Orthorhombic Gd5Cu2In3 from first principles

The starting structure is that of La5Ni2Al3 (Cmcm), with La replaced by Gd, Ni replaced by Cu, and Al replaced by In.

Method
VASP relaxed the atoms and the lattice in PBE+U, with PBE PAW potentials (Cu, In_d, Gd), a 520 eV cutoff, Gaussian smearing of 0.1 eV, U = 6 eV on Gd f and 4×4×3 k-points along the computed cell's own vectors. The spins are collinear and spin–orbit coupling is left out, so no moment has an orbital part. An atom's moment is the part within a sphere round it, so the atoms' moments needn't add up to the cell's. In a test, a search of spin orders like the one below ended with antiparallel spins for three in four known antiferromagnets, and with parallel ones for seven in eight ferromagnets.

Computing times, on virtual CPUs of a shared server
Method | k-points | Work | Runs | Total CPU time
PBE+U (VASP) | 4×4×3 | 1 cell of 20 atoms, relaxed | 6 | 110 h
A total includes any relaxation, mostly from another method's geometry, and further runs for band edges, spin states, other properties or references, whose cells and meshes can differ.

The PBE+U formation energy is against the pure elements, each relaxed by the same method, and has no fitted corrections. In a test on known compounds, such values lay typically 0.05 eV per atom from measured enthalpies, and over 0.18 in one case of ten. It doesn't show whether the crystal is stable against other compounds.

Structure
The crystal is orthorhombic (Cmcm). Its 20-atom cell in extended XYZ format, in Å:
20
Lattice="7.2684 -3.4601 0 7.2684 3.4601 0 0 0 10.4686" pbc="T T T"
Cu 7.268 2.243 0.471
Cu 7.268 2.243 4.763
Cu 7.268 -2.243 5.705
Cu 7.268 -2.243 9.998
In 7.268 0.609 2.617
In 2.326 0 5.234
In 2.326 0 0
In 7.268 -0.609 7.851
In 12.211 0 5.234
In 12.211 0 0
Gd 9.069 0 5.234
Gd 3.944 -1.784 7.851
Gd 5.467 0 0
Gd 5.467 0 5.234
Gd 10.592 1.784 2.617
Gd 9.069 0 0
Gd 7.268 -2.723 2.617
Gd 3.944 1.784 2.617
Gd 10.592 -1.784 7.851
Gd 7.268 2.723 7.851

Spin moments in μB, in the same order of atoms:
PBE+U: 0.01 0.01 0.01 0.01 −0.04 −0.04 −0.04 −0.04 −0.04 −0.04 7.03 7.09 7.03 7.03 7.09 7.03 7.00 7.09 7.09 7.00

Results
Net spin moment of the 20-atom cell: PBE+U gives 75.66 μB
Formation energy: PBE+U gives −0.298 eV/atom
Volume: PBE+U gives 26.33 Å³ per atom

In PBE+U the state given has parallel spins, and no gap or one of under 0.1 eV. Its spins started with sizes of 7 μB on Gd. The crystal was first relaxed from a start with parallel spins, and two other patterns of signs were then tried at that geometry. The first state is the one given. The nearest other had antiparallel spins that don't cancel, with a net moment of 60.55 μB for this cell, and lay 2 meV per atom of Gd above it. So small a difference leaves the true order open. The relaxation kept the symmetry of the atoms and their starting spins. Any distortions of under 0.02 Å were then averaged out.